Relaxed structures: Ta6MoC7

In Ta6MoC7, one Ta atom in 18 (site 1 of 3) was replaced by Sc, V or Hf. All runs used one cell of 42 atoms, in which the atoms and the lattice relaxed.

Ta6MoC7 (C2/m), relaxed in HSE06:
{"group": "C2/m", "cell": {"a": 10.415, "b": 3.126, "c": 9.419, "beta": 95.77}, "sites": [["C", "2b", 0, 0.5, 0], ["C", "4i", 0.072, 0, 0.2856], ["C", "4i", 0.1448, 0.5, 0.5717], ["C", "4i", 0.2133, 0, 0.856], ["Mo", "2c", 0, 0, 0.5], ["Ta", "4i", 0.0701, 0.5, 0.7795], ["Ta", "4i", 0.1424, 0, 0.0696], ["Ta", "4i", 0.2105, 0.5, 0.3584]]}

Sc substituting for Ta (site 1 of 3) in Ta6MoC7 (C2/m), 1 in 18, relaxed in r2SCAN:
42
Lattice="5.226 4.718 0.0002 -5.226 4.718 -0.0002 -0.9497 0 9.4063" pbc="T T T"
C 0.001 1.569 0
C 0.001 4.718 0.036
C 0.001 7.867 0
Ta 1.423 3.146 0.649
Ta 1.423 6.29 0.649
Ta -3.803 4.718 0.667
C 2.873 4.718 1.349
C -2.362 3.146 1.353
C -2.362 6.29 1.353
Ta -0.937 1.578 2.073
Ta -0.943 4.718 2.084
Ta -0.937 7.858 2.073
C 0.484 3.147 2.683
C -4.742 4.718 2.677
C 0.484 6.289 2.683
Ta -3.371 3.142 3.37
Ta 1.859 4.718 3.353
Ta -3.371 6.294 3.37
C -1.929 1.569 4.026
C -1.928 4.718 4.034
C -1.929 7.867 4.026
Mo -0.464 3.133 4.71
Mo -5.684 4.718 4.678
Mo -0.464 6.303 4.71
C 0.958 4.718 5.343
C 0.971 1.568 5.381
C 0.971 7.869 5.381
Ta 2.376 3.17 6.031
Ta -2.813 4.718 6.037
Ta 2.376 6.266 6.031
C -1.452 3.119 6.713
C 3.793 4.718 6.709
C -1.452 6.317 6.713
Ta -0.004 1.573 7.349
Ta -0.004 7.863 7.349
Sc -0.003 4.718 7.361
C 1.437 3.122 8.066
C -3.806 4.718 8.059
C 1.437 6.314 8.066
Ta -2.35 3.161 8.739
Ta 2.846 4.718 8.748
Ta -2.35 6.275 8.739

Sc substituting for Ta (site 1 of 3) in Ta6MoC7 (C2/m), 1 in 18, relaxed in PBEsol:
42
Lattice="5.1967 4.6919 -0.0008 -5.1967 4.6919 0.0008 -0.9463 0 9.3518" pbc="T T T"
C 0.001 1.561 0
C 0.002 4.692 0.032
C 0.001 7.823 0
Ta 1.419 3.128 0.651
Ta -3.777 4.692 0.667
Ta 1.419 6.256 0.651
C -2.347 3.129 1.344
C 2.856 4.692 1.34
C -2.347 6.255 1.344
Ta -0.931 1.568 2.048
Ta -0.931 7.816 2.048
Ta -0.936 4.692 2.059
C 0.481 3.13 2.676
C -4.715 4.692 2.672
C 0.481 6.254 2.676
Ta -3.335 3.124 3.349
Ta 1.864 4.692 3.335
Ta -3.335 6.26 3.349
C -1.906 1.561 4.009
C -1.904 4.692 4.016
C -1.906 7.823 4.009
Mo -0.468 3.119 4.683
Mo -5.66 4.692 4.656
Mo -0.468 6.264 4.683
C 0.95 1.559 5.343
C 0.938 4.692 5.314
C 0.95 7.824 5.343
Ta 2.352 3.149 5.998
Ta -2.81 4.692 6.007
Ta 2.352 6.235 5.998
C -1.442 3.106 6.669
C 3.77 4.692 6.663
C -1.442 6.277 6.669
Ta -0.009 1.566 7.313
Sc -0.009 4.692 7.323
Ta -0.009 7.818 7.313
C 1.423 3.108 8.016
C -3.788 4.692 8.012
C 1.423 6.275 8.016
Ta -2.343 3.142 8.688
Ta 2.827 4.692 8.689
Ta -2.343 6.242 8.688

V substituting for Ta (site 1 of 3) in Ta6MoC7 (C2/m), 1 in 18, relaxed in r2SCAN:
42
Lattice="5.2148 4.6976 0.0006 -5.2148 4.6976 -0.0006 -0.9471 0 9.375" pbc="T T T"
Ta 1.42 3.151 0.616
Ta 1.42 6.244 0.616
Ta -3.806 4.698 0.662
C -2.361 3.132 1.338
C -2.361 6.263 1.338
C 2.846 4.698 1.358
Ta -0.941 1.558 2.056
Ta -0.94 4.698 2.093
Ta -0.941 7.837 2.056
C 0.474 3.136 2.687
C -4.726 4.698 2.663
C 0.474 6.259 2.687
Ta 1.888 4.698 3.339
Ta -3.375 3.118 3.36
Ta -3.375 6.277 3.36
C -1.91 1.584 4.024
C -1.918 4.698 4.015
C -1.91 7.811 4.024
Mo 4.742 4.698 4.642
Mo -0.461 3.163 4.75
Mo -0.461 6.232 4.75
C 0.968 1.557 5.367
C 0.966 4.698 5.392
C 0.968 7.838 5.367
Ta 2.373 3.144 6.033
Ta -2.77 4.698 6.023
Ta 2.373 6.252 6.033
C -1.415 3.144 6.71
C 3.795 4.698 6.693
C -1.415 6.251 6.71
V -0.051 4.698 7.245
Ta 0.003 1.597 7.32
Ta 0.003 7.799 7.32
C 1.402 3.149 8.016
C -3.804 4.698 8.024
C 1.402 6.246 8.016
Ta -2.326 3.158 8.711
Ta 2.815 4.698 8.725
Ta -2.326 6.237 8.711
C -0.948 1.566 9.368
C -0.935 4.698 9.352
C -0.948 7.829 9.368

V substituting for Ta (site 1 of 3) in Ta6MoC7 (C2/m), 1 in 18, relaxed in PBEsol:
42
Lattice="5.1838 4.6718 -0.0009 -5.1838 4.6718 0.0009 -0.9441 0 9.321" pbc="T T T"
Ta 1.409 3.128 0.626
Ta 1.409 6.216 0.626
Ta -3.777 4.672 0.654
C -2.347 3.113 1.333
C 2.831 4.672 1.345
C -2.347 6.23 1.333
Ta -0.933 1.555 2.04
Ta -0.933 7.789 2.04
Ta -0.933 4.672 2.056
C 0.475 3.118 2.673
C -4.703 4.672 2.663
C 0.475 6.226 2.673
Ta -3.334 3.108 3.337
Ta 1.874 4.672 3.332
Ta -3.334 6.235 3.337
C -1.89 1.568 4.006
C -1.893 4.672 3.996
C -1.89 7.776 4.006
Mo -5.651 4.672 4.648
Mo -0.465 3.13 4.698
Mo -0.465 6.214 4.698
C 0.953 1.552 5.33
C 0.953 7.791 5.33
C 0.939 4.672 5.364
Ta 2.355 3.121 5.997
Ta -2.776 4.672 5.992
Ta 2.355 6.223 5.997
C -1.4 3.137 6.664
C 3.766 4.672 6.652
C -1.4 6.207 6.664
V -0.031 4.672 7.236
Ta -0.006 1.581 7.284
Ta -0.006 7.763 7.284
C 1.383 3.139 7.969
C -3.784 4.672 7.976
C 1.383 6.205 7.969
Ta -2.333 3.131 8.658
Ta 2.803 4.672 8.664
Ta -2.333 6.213 8.658
C -0.947 1.557 9.316
C -0.935 4.672 9.288
C -0.947 7.786 9.316

V substituting for Ta (site 1 of 3) in Ta6MoC7 (C2/m), 1 in 18, relaxed in HSE06:
42
Lattice="5.196 4.6793 0.0031 -5.196 4.6793 -0.0031 -0.9392 0 9.3425" pbc="T T T"
Ta 1.416 3.141 0.615
Ta 1.416 6.218 0.615
Ta -3.796 4.679 0.668
C -2.349 3.12 1.331
C -2.349 6.239 1.331
C 2.835 4.679 1.362
Ta -0.935 1.546 2.049
Ta -0.935 7.813 2.049
Ta -0.932 4.679 2.098
C -4.703 4.679 2.648
C 0.471 3.124 2.682
C 0.471 6.235 2.682
Ta 1.885 4.679 3.336
Ta -3.37 3.102 3.352
Ta -3.37 6.256 3.352
C -1.898 1.584 4.011
C -1.909 4.679 4.002
C -1.898 7.775 4.011
Mo 4.728 4.679 4.606
Mo -0.457 3.156 4.741
Mo -0.457 6.202 4.741
C 0.963 1.546 5.349
C 0.963 7.812 5.349
C 0.964 4.679 5.376
Ta 2.372 3.129 6.015
Ta -2.748 4.679 6
Ta 2.372 6.23 6.015
C -1.409 3.129 6.686
C 3.79 4.679 6.667
C -1.409 6.23 6.686
V -0.07 4.679 7.183
Ta 0.011 1.597 7.297
Ta 0.011 7.762 7.297
C 1.399 3.14 7.989
C -3.789 4.679 7.997
C 1.399 6.219 7.989
Ta -2.31 3.148 8.674
Ta 2.805 4.679 8.697
Ta -2.31 6.211 8.674
C -0.941 1.56 9.335
C -0.924 4.679 9.317
C -0.941 7.798 9.335

Hf substituting for Ta (site 1 of 3) in Ta6MoC7 (C2/m), 1 in 18, relaxed in r2SCAN:
42
Lattice="5.2345 4.7174 0 -5.2345 4.7174 0 -0.9517 0 9.4137" pbc="T T T"
C 0 1.571 0.003
C -0.001 4.717 0.029
C 0 7.864 0.003
Ta 1.422 3.139 0.665
Ta -3.802 4.717 0.654
Ta 1.422 6.296 0.665
C 2.874 4.717 1.348
C -2.369 3.146 1.359
C -2.369 6.289 1.359
Ta -0.941 1.577 2.078
Ta -0.942 4.717 2.078
Ta -0.941 7.857 2.078
C 0.485 3.145 2.681
C -4.755 4.717 2.689
C 0.485 6.29 2.681
Ta -3.371 3.146 3.37
Ta 1.856 4.717 3.364
Ta -3.371 6.289 3.37
C -1.933 1.566 4.026
C -1.929 4.717 4.039
C -1.933 7.869 4.026
Mo -0.464 3.123 4.687
Mo -5.709 4.717 4.711
Mo -0.464 6.311 4.687
C 0.97 4.717 5.348
C 0.974 1.574 5.382
C 0.974 7.861 5.382
Ta 2.414 3.158 6.033
Ta -2.839 4.717 6.043
Ta 2.414 6.276 6.033
C -1.452 3.124 6.715
C 3.797 4.717 6.724
C -1.452 6.31 6.715
Ta -0.007 1.558 7.344
Ta -0.007 7.877 7.344
Hf -0.003 4.717 7.358
C 1.437 3.124 8.071
C -3.811 4.717 8.064
C 1.437 6.311 8.071
Ta -2.377 3.15 8.762
Ta 2.867 4.717 8.76
Ta -2.377 6.285 8.762

Hf substituting for Ta (site 1 of 3) in Ta6MoC7 (C2/m), 1 in 18, relaxed in PBEsol:
42
Lattice="5.2045 4.6931 -0.0018 -5.2045 4.6931 0.0018 -0.9496 0 9.3591" pbc="T T T"
C 0.001 1.563 0.002
C -0.001 4.693 0.03
C 0.001 7.823 0.002
Ta 1.42 3.124 0.664
Ta -3.78 4.693 0.661
Ta 1.42 6.262 0.664
C 2.858 4.693 1.34
C -2.353 3.13 1.35
C -2.353 6.256 1.35
Ta -0.934 1.567 2.052
Ta -0.937 4.693 2.058
Ta -0.934 7.819 2.052
C 0.482 3.129 2.676
C -4.726 4.693 2.681
C 0.482 6.257 2.676
Ta 1.864 4.693 3.341
Ta -3.337 3.128 3.351
Ta -3.337 6.258 3.351
C -1.908 1.559 4.01
C -1.907 4.693 4.02
C -1.908 7.827 4.01
Mo -0.47 3.113 4.666
Mo -5.677 4.693 4.677
Mo -0.47 6.273 4.666
C 0.951 1.565 5.345
C 0.949 4.693 5.313
C 0.951 7.822 5.345
Ta 2.38 3.139 6.001
Ta -2.832 4.693 6.01
Ta 2.38 6.247 6.001
C -1.447 3.109 6.671
C 3.773 4.693 6.673
C -1.447 6.277 6.671
Ta -0.012 1.555 7.312
Hf -0.011 4.693 7.321
Ta -0.012 7.832 7.312
C 1.424 3.109 8.022
C -3.795 4.693 8.019
C 1.424 6.277 8.022
Ta -2.366 3.134 8.707
Ta 2.841 4.693 8.701
Ta -2.366 6.252 8.707
